Computed properties of WTiRuNi (Pmmm)

WTiRuNi was derived from WMoRuNi (Pmmm) by replacing Mo by Ti.

The geometry is from r2SCAN (our DFT code, 500 eV cutoff) under symmetry constraints. Values from the hybrid HSE06 (our DFT code) follow a separate relaxation.

Computing times, on virtual CPUs of a shared Intel Xeon server
Method | k-points | One run
r2SCAN (our DFT code) | 9×9×9 | 44 s on 1 CPU
SCAN (VASP) | 9×9×9 | not given
HISS (our DFT code) | 7×7×7 | 66 s on 2 CPUs
HSE06 (our DFT code) | 7×7×7 | 75 s on 2 CPUs
One run is the wall time to compute the 4-atom cell from scratch, at fixed geometry with those k-points, plus any analysis of its bands, orbitals and charges, which differs between methods.

The properties listed below are for a state with no moment on Ni. The plasma energy is the unscreened one, from the bands' slopes on the Fermi surface, which was sampled on a fine grid of its own, and not on the k-mesh. It is not the plasmon's energy, which is shifted by transitions between bands. Among metals that have been measured, Drude fits to optical data mostly come within 10% of such values for simple and noble metals. They are up to about 40% lower for transition metals and their compounds, and lower still for strongly correlated ones. The mean over directions is a root mean square. Spin-orbit coupling can matter with W: in tests on metals with 5d elements, it lowered the plasma energy by 5% typically and 17% at most. The product ρλ of resistivity and mean free path follows from the Fermi surface alone, which was sampled on a fine grid of its own, and not on the k-mesh. It assumes one mean free path λ for all electrons, and gives neither ρ nor λ by itself. The smaller it is, the less resistivity a thin film's or wire's surfaces add. As a guide to real films it is rough: among metals that have been measured, fits to resistivity against thickness match it for some, and are larger for most, at times tenfold. The mean over directions is a harmonic one. Spin-orbit coupling can matter with W: in tests on W and Pt, it raised ρλ by 10 to 25%. HSE06 tends to make a metal's bands too wide and its moments too large, so a GGA is often nearer to measurement.

The crystal is orthorhombic (Pmmm). Its primitive cell in JSON:
{"lattice_angstrom": [[3.8374, 0.0, 0.0], [0.0, 3.9858, 0.0], [0.0, 0.0, 3.6218]], "species": ["Ni", "Ti", "Ru", "W"], "fractional": [[0.0, 0.5, 0.5], [0.5, 0.5, 0.0], [0.5, 0.0, 0.5], [0.0, 0.0, 0.0]]}

Property | Method and value
Formation energy (eV/atom) | r2SCAN gives −0.147, HSE06 gives −0.120
Volume per atom (Å³) | r2SCAN gives 13.85, HSE06 gives 13.74
Drude plasma energy (mean over directions), in eV | r2SCAN gives 6.23
Resistivity times mean free path, ρλ (mean over directions), in 10⁻¹⁶ Ω m² | r2SCAN gives 6.31

It has no band gap in r2SCAN. It has none in HISS or HSE06 either.

At 0 K, PBEsol in our DFT code finds no imaginary vibration at the zone centre, though the machine-learned potential PET-OMat-S finds it unstable, with imaginary vibration in a supercell of 32 atoms (down to 65i cm⁻¹).